Relaxed structures: MgF2

In strained MgF2, one F atom in 16 was replaced by O, S or Se. All runs used one cell of 24 atoms, in which the atoms and the lattice normal to the strained plane relaxed.

MgF2 (P42/mnm), under -1% of biaxial strain in the (001) plane, relaxed in PBEsol (VASP):
{"group": "P4_2/mnm", "cell": {"a": 4.579, "c": 3.075}, "sites": [["F", "4g", 0.1966, 0.1966, 0.5], ["Mg", "2a", 0, 0, 0]]}

O substituting for F in MgF2 (P42/mnm), under -1% of biaxial strain in the (001) plane, 1 in 16, spin-polarized, relaxed in PBEsol (VASP):
{"group": "Imm2", "cell": {"a": 6.476, "b": 12.344, "c": 6.476}, "sites": [["F", "2a", 0, 0, 0.302], ["F", "2b", 0, 0.5, 0.3027], ["F", "2b", 0, 0.5, 0.6958], ["F", "4d", 0, 0.251, 0.3022], ["F", "4d", 0, 0.2512, 0.6959], ["F", "8e", 0.1964, 0.3755, 0.0003], ["F", "8e", 0.1973, 0.1256, 0.0024], ["Mg", "2a", 0, 0, 0.0052], ["Mg", "2b", 0, 0.5, 0.9986], ["Mg", "4d", 0, 0.1265, 0.4969], ["Mg", "4d", 0, 0.2498, 0.9986], ["Mg", "4d", 0, 0.3753, 0.4998], ["O", "2a", 0, 0, 0.6982]]}

S substituting for F in MgF2 (P42/mnm), under -1% of biaxial strain in the (001) plane, 1 in 16, spin-polarized, relaxed in PBEsol (VASP):
24
Lattice="4.5791 -4.5791 0 4.5791 4.5791 0 -4.5791 0 6.3596" pbc="T T T"
F 3.121 -1.312 0.015
F 7.5 -1.301 0.015
Mg 8.834 -0.076 0.015
Mg 4.619 0.001 0.015
S 1.603 1.053 0.015
F 6.049 1.341 0.015
F 3.613 -3.667 1.645
Mg 2.21 -2.272 1.579
F 0.623 -1.099 1.645
F 5.466 -0.928 1.633
F 3.899 1.042 1.658
Mg 2.436 2.396 1.787
F 3.111 -1.245 3.028
F 1.488 -3.216 3.188
Mg 0.043 0.037 3.184
Mg 4.622 0.037 3.205
F 1.488 1.363 3.2
F 3.111 3.334 3.361
Mg 2.436 -2.183 4.601
F 3.613 0.912 4.744
F -0.68 1.042 4.73
F 0.623 3.48 4.744
F 0.887 -0.928 4.756
Mg 2.21 2.307 4.81

Se substituting for F in MgF2 (P42/mnm), under -1% of biaxial strain in the (001) plane, 1 in 16, spin-polarized, relaxed in PBEsol (VASP):
24
Lattice="4.5791 -4.5791 0 4.5791 4.5791 0 -4.5791 0 6.4993" pbc="T T T"
F 5.584 -0.907 1.602
F 3.953 0.979 1.616
Mg 2.177 -2.214 1.684
F 3.508 -3.655 1.847
F 0.663 -1.103 1.804
Mg 2.522 2.35 1.79
F 3.16 -1.267 3.098
Mg 4.666 0.02 3.224
F 1.467 1.394 3.202
F 1.467 -3.185 3.292
Mg 0.087 0.02 3.271
F 3.16 3.312 3.397
F 3.508 0.925 4.648
Mg 2.522 -2.229 4.705
F 0.663 3.476 4.691
Mg 2.177 2.365 4.811
F 1.005 -0.907 4.893
F -0.626 0.979 4.879
F -1.38 -1.448 6.497
F 3.133 -1.416 6.497
Mg 0.07 -0.058 6.497
Mg 3.619 0.374 6.497
Se -3.198 0.98 6.497
F 1.675 1.215 6.497
